Relaxed structures: RaSrSTe

The Sr and Ra atoms of RaSrSTe were arranged in different patterns on the sites that they share. All patterns used one cell of 16 atoms with 8 of these sites, and the atoms and the lattice relaxed.

RaSrSTe (P2/m), Pm order with 67% unlike pairs, relaxed in HSE06:
{"group": "P2/m", "cell": {"a": 8.153, "b": 4.707, "c": 8.21, "beta": 109.3}, "sites": [["Ra", "2n", 0.2419, 0.5, 0.7228], ["S", "1c", 0, 0, 0.5], ["S", "1h", 0.5, 0.5, 0.5], ["Sr", "2m", 0.2574, 0, 0.2665], ["Te", "1b", 0, 0.5, 0], ["Te", "1d", 0.5, 0, 0]]}

RaSrSTe (started in P2/m), Pm order with 67% unlike pairs, relaxed in PBEsol:
{"group": "Pm", "cell": {"a": 8.056, "b": 4.651, "c": 8.112, "beta": 109.3}, "sites": [["Ra", "1b", 0.0163, 0.5, 0.5516], ["Ra", "1b", 0.4996, 0.5, 0.9963], ["S", "1a", 0.2583, 0, 0.7735], ["S", "1b", 0.7581, 0.5, 0.7741], ["Sr", "1a", 0.0001, 0, 0.0065], ["Sr", "1a", 0.5154, 0, 0.5413], ["Te", "1a", 0.7579, 0, 0.2739], ["Te", "1b", 0.2578, 0.5, 0.2737]]}

RaSrSTe (started in P2/m), Pm order with 67% unlike pairs, relaxed in r2SCAN:
{"group": "Pm", "cell": {"a": 8.181, "b": 4.722, "c": 8.224, "beta": 109.35}, "sites": [["Ra", "1b", 0.0163, 0.5, 0.5512], ["Ra", "1b", 0.4996, 0.5, 0.9965], ["S", "1a", 0.2579, 0, 0.7739], ["S", "1b", 0.7579, 0.5, 0.7738], ["Sr", "1a", 0.0004, 0, 0.0074], ["Sr", "1a", 0.5156, 0, 0.5404], ["Te", "1a", 0.7579, 0, 0.2739], ["Te", "1b", 0.258, 0.5, 0.2739]]}

RaSrSTe (Cm), relaxed in PBEsol:
{"group": "Cm", "cell": {"a": 16.064, "b": 9.26, "c": 9.337, "beta": 125.06}, "sites": [["Ra", "2a", 0.0167, 0, 0.5509], ["Ra", "2a", 0.4988, 0, 0.9959], ["Ra", "4b", 0.2506, 0.2508, 0.0007], ["S", "2a", 0.2587, 0, 0.7598], ["S", "2a", 0.2595, 0.5, 0.763], ["S", "4b", 0.0006, 0.2493, 0.768], ["Sr", "2a", 0.0121, 0.5, 0.5382], ["Sr", "2a", 0.4993, 0.5, 0.002], ["Sr", "4b", 0.2667, 0.2509, 0.5479], ["Te", "2a", 0.2577, 0, 0.2865], ["Te", "2a", 0.2583, 0.5, 0.2881], ["Te", "4b", 0.0152, 0.2503, 0.2819]]}

RaSrSTe (Cm), relaxed in r2SCAN:
{"group": "Cm", "cell": {"a": 16.318, "b": 9.407, "c": 9.469, "beta": 125.13}, "sites": [["Ra", "2a", 0.0165, 0, 0.5505], ["Ra", "2a", 0.4989, 0, 0.9963], ["Ra", "4b", 0.2507, 0.2509, 0.001], ["S", "2a", 0.2588, 0, 0.7599], ["S", "2a", 0.2603, 0.5, 0.7636], ["S", "4b", 0.0004, 0.2491, 0.7682], ["Sr", "2a", 0.0112, 0.5, 0.5361], ["Sr", "2a", 0.4994, 0.5, 0.0026], ["Sr", "4b", 0.2667, 0.2511, 0.5475], ["Te", "2a", 0.2578, 0, 0.2867], ["Te", "2a", 0.2584, 0.5, 0.2881], ["Te", "4b", 0.0151, 0.2505, 0.2822]]}

RaSrSTe (P21/m), Pm order with 50% unlike pairs, relaxed in HSE06:
{"group": "P2_1/m", "cell": {"a": 8.128, "b": 4.67, "c": 8.155, "beta": 109.2}, "sites": [["Ra", "2e", 0.0084, 0.25, 0.2706], ["S", "2e", 0.2717, 0.75, 0.5061], ["Sr", "2e", 0.4937, 0.25, 0.7235], ["Te", "2e", 0.2697, 0.25, 0.0058]]}

RaSrSTe (P21/m), Pm order with 50% unlike pairs, relaxed in PBEsol:
{"group": "P2_1/m", "cell": {"a": 8.031, "b": 4.61, "c": 8.053, "beta": 109.17}, "sites": [["Ra", "2e", 0.0087, 0.25, 0.2717], ["S", "2e", 0.2725, 0.75, 0.5067], ["Sr", "2e", 0.4936, 0.25, 0.723], ["Te", "2e", 0.2702, 0.25, 0.0058]]}

RaSrSTe (P21/m), Pm order with 50% unlike pairs, relaxed in r2SCAN:
{"group": "P2_1/m", "cell": {"a": 8.16, "b": 4.683, "c": 8.162, "beta": 109.21}, "sites": [["Ra", "2e", 0.0088, 0.25, 0.2714], ["S", "2e", 0.273, 0.75, 0.5066], ["Sr", "2e", 0.494, 0.25, 0.7238], ["Te", "2e", 0.2697, 0.25, 0.0057]]}
